Magnetic moments of Nd3Ni13C2 (P6/mmm)

The starting structure is that of Dy3Ni13B2 (P6/mmm), with Dy replaced by Nd, and B replaced by C.

VASP relaxed the atoms and the lattice in PBE, with PBE PAW potentials (C, Ni_pv, Nd_3), a 520 eV cutoff, Gaussian smearing of 0.1 eV and 6×6×3 k-points along the computed cell's own vectors. The spins are collinear and spin–orbit coupling is left out, so no moment has an orbital part. An atom's moment is the part within a sphere round it, so the atoms' moments needn't add up to the cell's.

Computing times, on virtual CPUs of a shared server
Method | k-points | Work | Runs | Total CPU time
PBE (VASP) | 6×6×3 | 1 cell of 18 atoms, relaxed | 4 | 3.5 h
A total includes any relaxation, mostly from another method's geometry, and further runs for band edges, spin states, other properties or references, whose cells and meshes can differ.

The 4f electrons of Nd are frozen in the core, as in Nd³⁺, so no computed moment includes theirs. By Hund's rules the free ion has 3.27 μB, from spin and orbit together, and a crystal's field can lower that. The PBE formation energy is against the pure elements, each relaxed by the same method, and has no fitted corrections. In a test on known compounds, such values lay typically 0.05 eV per atom from measured enthalpies, and over 0.18 in one case of ten. It doesn't show whether the crystal is stable against other compounds.

Property | Method and value
Net spin moment of the 18-atom cell, without the 4f electrons of Nd | PBE gives 1.73 μB
Formation energy | PBE gives −0.229 eV/atom
Volume | PBE gives 13.12 Å³ per atom

In PBE the state given has parallel spins, and no gap or one of under 0.1 eV. Its spins started with sizes of 1.5 μB on Ni. The crystal was first relaxed from a start with parallel spins, and two other patterns of signs were then tried at that geometry. Both ended with much the same moments as the first. An order that wasn't tried may lie lower. The relaxation kept the symmetry of the atoms and their starting spins. Any distortions of under 0.02 Å were then averaged out.

The crystal is hexagonal, P6/mmm (No. 191), with a = 5.043 Å, c = 10.725 Å. These and the sites are of the conventional cell, and the computed one has 18 atoms.

Element | Site | Position | Spin moment in PBE, without the 4f electrons of Nd (μB)
C | 2c | 1/3, 2/3, 0 | 0.01
Ni | 3g | 0, 1/2, 1/2 | 0.30
Ni | 4h | 1/3, 2/3, 0.3153 | 0.17
Ni | 6i | 0, 1/2, 0.1239 | 0.05
Nd | 1a | 0, 0, 0 | 0.00
Nd | 2e | 0, 0, 0.3283 | −0.02